Relaxed structures: LaCuIn

In LaCuIn, one In atom in 9 was replaced by Zn, Ga or Pb. All runs used one cell of 27 atoms, in which the atoms and the lattice relaxed.

LaCuIn (P31m), relaxed in r2SCAN+SOC (our DFT code):
{"group": "P31m", "cell": {"a": 7.57, "c": 4.259}, "sites": [["Cu", "1a", 0, 0, 0.0001], ["Cu", "2b", "1/3", "2/3", 0.5001], ["In", "3c", 0, 0.2405, 0.5], ["La", "3c", 0, 0.5821, 0.9999]]}

Zn substituting for In in LaCuIn (P31m), 1 in 9, relaxed in r2SCAN (our DFT code):
27
Lattice="-3.7593 6.5113 4.2511 -3.7854 -6.5265 4.2513 7.5448 0.015 4.2513" pbc="T T T"
In -0.898 -1.543 2.117
In 1.785 0.006 2.117
Zn -0.877 1.518 2.128
La 1.557 -2.697 4.247
La -3.108 0.012 4.226
Cu -0.018 0.031 4.233
La 1.544 2.698 4.226
La -2.166 3.752 4.185
La -2.228 -3.801 4.274
La 4.406 0.029 4.274
Cu -0.003 -4.339 6.383
Cu -3.767 -2.191 6.375
Cu 3.759 -2.167 6.383
In -0.891 -1.574 6.398
In 1.809 -0.015 6.398
In -0.907 1.571 6.377
Cu -3.77 2.183 6.371
Cu 3.781 2.166 6.375
Cu -0.006 4.357 6.371
Cu 3.742 -6.481 8.515
La -3.165 0.001 8.503
Cu 0.002 -0.004 8.509
La 1.581 2.741 8.503
La 1.604 -2.778 8.578
In -0.923 -1.571 10.614
In 1.822 0.014 10.614
In -0.905 1.568 10.628

Zn substituting for In in LaCuIn (P31m), 1 in 9, relaxed in PBEsol (our DFT code):
27
Lattice="-3.6751 6.3654 4.259 -3.7051 -6.3827 4.2589 7.3801 0.0174 4.2589" pbc="T T T"
In -0.891 -1.513 2.121
In 1.756 0.015 2.121
Zn -0.874 1.514 2.135
La -3.047 0.01 4.239
Cu -0.02 0.034 4.242
La 1.515 2.644 4.239
La -2.119 3.67 4.205
La -2.182 -3.714 4.278
La 1.522 -2.636 4.252
La 4.307 0.033 4.278
Cu -0.006 -4.247 6.389
Cu -3.693 -2.162 6.389
Cu 3.681 -2.118 6.389
In -0.884 -1.553 6.405
In 1.786 -0.011 6.405
In -0.893 1.546 6.394
Cu -3.688 2.13 6.387
Cu 3.719 2.117 6.389
Cu -0.001 4.259 6.387
Cu 3.656 -6.332 8.529
La -3.096 -0.005 8.518
Cu 0.006 -0.011 8.523
La 1.552 2.679 8.518
La 1.569 -2.717 8.583
In -0.907 -1.551 10.637
In 1.796 0.01 10.637
In -0.892 1.545 10.638

Zn substituting for In in LaCuIn (P31m), 1 in 9, relaxed in BEEF-vdW (VASP):
27
Lattice="-3.8329 6.6388 4.2627 -3.855 -6.6518 4.2632 7.6881 0.0126 4.2632" pbc="T T T"
In -0.928 -1.605 2.126
In 1.854 0.001 2.126
Zn -0.927 1.605 2.147
La -3.146 0.003 4.248
Cu -0.018 0.031 4.241
La 1.57 2.726 4.248
La -2.228 3.859 4.211
La -2.289 -3.898 4.288
La 1.579 -2.735 4.255
La 4.52 0.034 4.288
Cu -0.003 -4.429 6.394
Cu -3.842 -2.242 6.398
Cu 3.837 -2.212 6.394
In -0.919 -1.628 6.415
In 1.869 -0.018 6.415
In -0.936 1.621 6.39
Cu -3.846 2.223 6.39
Cu 3.862 2.206 6.398
Cu -0.002 4.443 6.39
Cu 3.813 -6.604 8.547
La -3.199 -0.001 8.512
Cu 0.001 -0.002 8.53
La 1.601 2.769 8.512
La 1.618 -2.803 8.587
In -0.95 -1.62 10.642
In 1.878 0.013 10.642
In -0.935 1.619 10.653

Zn substituting for In in LaCuIn (P31m), 1 in 9, relaxed in HSE06 (our DFT code):
27
Lattice="-3.7971 6.5767 4.246 -3.8099 -6.5847 4.2468 7.6074 0.0071 4.2468" pbc="T T T"
In -0.902 -1.571 2.116
In 1.811 -0.004 2.116
Zn -0.901 1.56 2.128
La 1.572 -2.723 4.247
La -3.128 0.012 4.225
Cu -0.011 0.019 4.233
La 1.554 2.715 4.225
La -2.197 3.805 4.184
La -2.24 -3.84 4.267
La 4.446 0.02 4.267
Cu 0.001 -4.384 6.376
Cu -3.791 -2.201 6.366
Cu 3.796 -2.192 6.376
In -0.899 -1.592 6.395
In 1.828 -0.017 6.395
In -0.921 1.595 6.36
Cu -3.803 2.209 6.365
Cu 3.802 2.182 6.366
Cu -0.011 4.398 6.365
Cu 3.786 -6.558 8.502
La -3.181 0.004 8.491
Cu 0 0.001 8.501
La 1.587 2.757 8.491
La 1.61 -2.789 8.56
In -0.933 -1.592 10.599
In 1.846 0.012 10.599
In -0.916 1.587 10.626

Ga substituting for In in LaCuIn (P31m), 1 in 9, relaxed in r2SCAN (our DFT code):
27
Lattice="-3.7607 6.5137 4.2417 -3.7941 -6.5328 4.2413 7.5546 0.0194 4.2413" pbc="T T T"
Cu -0.034 0.059 0.04
In -0.906 -1.564 2.115
In 1.807 0.003 2.115
Ga -0.88 1.524 2.123
La 1.562 -2.705 4.234
La -3.135 0.006 4.216
Cu -0.039 0.067 4.196
La 1.562 2.718 4.216
La -2.161 3.742 4.201
La -2.239 -3.806 4.265
La 4.416 0.036 4.265
Cu -0.005 -4.342 6.361
Cu -3.787 -2.196 6.362
Cu 3.762 -2.166 6.361
In -0.899 -1.573 6.365
In 1.812 -0.008 6.365
In -0.903 1.564 6.38
Cu -3.775 2.169 6.365
Cu 3.795 2.181 6.362
Cu 0.009 4.353 6.365
La 1.603 -2.776 8.533
La -3.164 -0.008 8.485
Cu 0.009 -0.016 8.485
La 1.589 2.736 8.485
In -0.913 -1.569 10.606
In 1.815 0.006 10.606
In -0.905 1.568 10.583

Ga substituting for In in LaCuIn (P31m), 1 in 9, relaxed in PBEsol (our DFT code):
27
Lattice="-3.6803 6.3745 4.2467 -3.7122 -6.3927 4.2464 7.3924 0.0185 4.2464" pbc="T T T"
Cu -0.029 0.05 0.038
In -0.898 -1.538 2.12
In 1.781 0.008 2.12
Ga -0.881 1.525 2.126
La 1.529 -2.648 4.24
La -3.072 0.007 4.226
Cu -0.037 0.064 4.204
La 1.53 2.664 4.226
La -2.117 3.666 4.21
La -2.189 -3.721 4.266
La 4.317 0.035 4.266
Cu -0.006 -4.252 6.366
Cu -3.71 -2.169 6.368
Cu 3.685 -2.121 6.366
In -0.891 -1.553 6.373
In 1.79 -0.004 6.373
In -0.892 1.545 6.388
Cu -3.694 2.121 6.375
Cu 3.733 2.128 6.368
Cu 0.01 4.26 6.375
La 1.568 -2.717 8.537
La -3.101 -0.011 8.495
Cu 0.009 -0.016 8.494
La 1.56 2.68 8.495
In -0.901 -1.551 10.616
In 1.794 0.004 10.616
In -0.893 1.547 10.595

Ga substituting for In in LaCuIn (P31m), 1 in 9, relaxed in BEEF-vdW (VASP):
27
Lattice="-3.8267 6.6281 4.2648 -3.8564 -6.645 4.2645 7.683 0.0172 4.2645" pbc="T T T"
Cu -0.033 0.057 0.045
In -0.936 -1.615 2.132
In 1.866 0.003 2.132
Ga -0.916 1.587 2.148
La -3.17 0.002 4.243
Cu -0.04 0.069 4.22
La 1.584 2.746 4.243
La -2.219 3.843 4.228
La -2.298 -3.898 4.292
La 1.577 -2.731 4.252
La 4.525 0.041 4.292
Cu -0.004 -4.422 6.391
Cu -3.85 -2.236 6.402
Cu 3.831 -2.207 6.391
In -0.923 -1.622 6.397
In 1.866 -0.011 6.397
In -0.931 1.613 6.415
Cu -3.843 2.208 6.401
Cu 3.861 2.216 6.402
Cu 0.01 4.433 6.401
La -3.195 -0.01 8.518
Cu 0.012 -0.021 8.529
La 1.606 2.762 8.518
La 1.623 -2.811 8.578
In -0.932 1.615 10.631
In -0.939 -1.613 10.662
In 1.866 0.007 10.662

Ga substituting for In in LaCuIn (P31m), 1 in 9, relaxed in HSE06 (our DFT code):
27
Lattice="-3.7852 6.5562 4.2505 -3.8158 -6.5736 4.2501 7.6008 0.0177 4.2501" pbc="T T T"
Cu -0.028 0.048 0.036
In -0.913 -1.579 2.122
In 1.824 0.001 2.122
Ga -0.895 1.55 2.126
La 1.568 -2.716 4.246
La -3.148 0.006 4.227
Cu -0.037 0.065 4.209
La 1.568 2.729 4.227
La -2.18 3.776 4.211
La -2.255 -3.84 4.274
La 4.453 0.032 4.274
Cu -0.003 -4.371 6.375
Cu -3.807 -2.206 6.373
Cu 3.787 -2.182 6.375
In -0.909 -1.587 6.378
In 1.829 -0.006 6.378
In -0.913 1.581 6.394
Cu -3.798 2.184 6.378
Cu 3.813 2.194 6.373
Cu 0.008 4.381 6.378
La 1.608 -2.784 8.547
La -3.177 -0.007 8.503
Cu 0.009 -0.015 8.501
La 1.594 2.748 8.503
In -0.921 -1.585 10.625
In 1.833 0.005 10.625
In -0.913 1.582 10.605

Pb substituting for In in LaCuIn (P31m), 1 in 9, relaxed in r2SCAN (our DFT code):
27
Lattice="-3.8026 6.5863 4.2665 -3.7769 -6.5722 4.2676 7.5802 -0.0152 4.2676" pbc="T T T"
In -0.899 -1.618 2.145
In 1.85 -0.03 2.145
Pb -0.941 1.63 2.129
La -2.196 -3.838 4.267
La 1.596 -2.765 4.271
La -3.17 0.014 4.264
Cu 0.021 -0.036 4.269
La 4.422 -0.017 4.267
La 1.573 2.753 4.264
La -2.221 3.848 4.305
Cu -3.778 6.544 4.27
Cu 0.002 -4.398 6.412
Cu 3.808 -2.201 6.412
Cu -3.783 -2.114 6.381
In -0.923 -1.581 6.395
In 1.831 0.009 6.395
In -0.911 1.577 6.413
Cu -3.795 2.182 6.409
Cu 3.723 2.219 6.381
Cu 0.008 4.378 6.409
La 1.573 -2.724 8.496
La -3.166 0.004 8.539
Cu 0 0 8.529
La 1.579 2.744 8.539
In -0.908 -1.582 10.662
In 1.824 -0.005 10.662
In -0.912 1.58 10.659

Pb substituting for In in LaCuIn (P31m), 1 in 9, relaxed in PBEsol (our DFT code):
27
Lattice="-3.7274 6.4561 4.2589 -3.7026 -6.4424 4.2598 7.4306 -0.0146 4.2598" pbc="T T T"
In -0.89 -1.597 2.14
In 1.828 -0.027 2.14
Pb -0.927 1.606 2.125
La -2.147 -3.757 4.26
La 1.567 -2.715 4.264
La -3.113 0.011 4.257
Cu 0.02 -0.035 4.263
La 4.327 -0.019 4.26
La 1.547 2.702 4.257
La -2.175 3.767 4.29
Cu -3.704 6.416 4.26
Cu 0.004 -4.309 6.397
Cu 3.73 -2.158 6.397
Cu -3.706 -2.076 6.374
In -0.91 -1.565 6.385
In 1.81 0.005 6.385
In -0.903 1.563 6.396
Cu -3.719 2.14 6.395
Cu 3.651 2.171 6.374
Cu 0.006 4.29 6.395
La 1.545 -2.675 8.487
La -3.11 0.005 8.523
Cu -0.002 0.004 8.514
La 1.551 2.696 8.523
In -0.9 -1.561 10.642
In 1.802 -0.001 10.642
In -0.904 1.566 10.646

Pb substituting for In in LaCuIn (P31m), 1 in 9, relaxed in BEEF-vdW (VASP):
27
Lattice="-3.87 6.703 4.2902 -3.8407 -6.6858 4.2896 7.7104 -0.0167 4.2896" pbc="T T T"
Pb -0.963 1.668 2.146
In -0.929 -1.659 2.154
In 1.901 -0.025 2.154
La -2.249 -3.92 4.281
La 1.612 -2.793 4.279
La -3.203 0.012 4.279
Cu 0.026 -0.045 4.301
La 4.519 -0.012 4.281
La 1.591 2.78 4.279
La -2.27 3.932 4.34
Cu -3.843 6.656 4.291
Cu 0.006 -4.468 6.44
Cu -3.847 -2.152 6.425
Cu 3.866 -2.239 6.44
In -0.945 -1.631 6.431
In 1.885 0.003 6.431
In -0.935 1.619 6.445
Cu -3.866 2.223 6.442
Cu 3.787 2.255 6.425
Cu 0.008 4.459 6.442
La 1.585 -2.746 8.557
La -3.196 0.008 8.576
Cu -0.002 0.003 8.58
La 1.591 2.772 8.576
In -0.934 -1.624 10.723
In 1.873 -0.003 10.723
In -0.944 1.636 10.72

Pb substituting for In in LaCuIn (P31m), 1 in 9, relaxed in r2SCAN+SOC (our DFT code):
27
Lattice="-3.8046 6.5897 4.2595 -3.7755 -6.5738 4.2608 7.5809 -0.0172 4.2608" pbc="T T T"
In -0.896 -1.62 2.142
In 1.851 -0.034 2.142
Pb -0.944 1.636 2.125
La -2.198 -3.84 4.262
La 1.598 -2.768 4.264
La -3.166 0.016 4.255
Cu 0.023 -0.04 4.262
La 4.424 -0.017 4.262
La 1.569 2.75 4.255
La -2.222 3.849 4.296
Cu -3.778 6.544 4.263
Cu 0.002 -4.401 6.402
Cu 3.81 -2.202 6.402
Cu -3.782 -2.109 6.37
In -0.922 -1.582 6.387
In 1.831 0.008 6.387
In -0.911 1.578 6.402
Cu -3.796 2.183 6.399
Cu 3.717 2.221 6.37
Cu 0.007 4.379 6.399
La 1.574 -2.726 8.484
La -3.168 0.006 8.525
Cu -0.001 0.001 8.515
La 1.579 2.747 8.525
In -0.908 -1.582 10.642
In 1.824 -0.004 10.642
In -0.912 1.58 10.643

Pb substituting for In in LaCuIn (P31m), 1 in 9, relaxed in HSE06 (our DFT code):
27
Lattice="-3.8246 6.6244 4.2724 -3.8 -6.6116 4.2745 7.6258 -0.0149 4.2745" pbc="T T T"
In -0.908 -1.631 2.148
In 1.866 -0.029 2.148
Pb -0.947 1.64 2.133
La -2.217 -3.866 4.274
La 1.601 -2.773 4.273
La -3.181 0.015 4.269
Cu 0.018 -0.032 4.272
La 4.457 -0.013 4.274
La 1.577 2.762 4.269
La -2.237 3.874 4.312
Cu -3.803 6.588 4.279
Cu 0.003 -4.423 6.422
Cu 3.829 -2.214 6.422
Cu -3.808 -2.134 6.391
In -0.93 -1.597 6.405
In 1.848 0.007 6.405
In -0.917 1.588 6.426
Cu -3.819 2.191 6.418
Cu 3.752 2.231 6.391
Cu 0.012 4.403 6.418
La 1.579 -2.736 8.513
Cu 0.001 -0.002 8.542
La -3.178 0.004 8.553
La 1.585 2.754 8.553
In -0.913 -1.595 10.679
In 1.838 -0.007 10.679
In -0.92 1.594 10.669
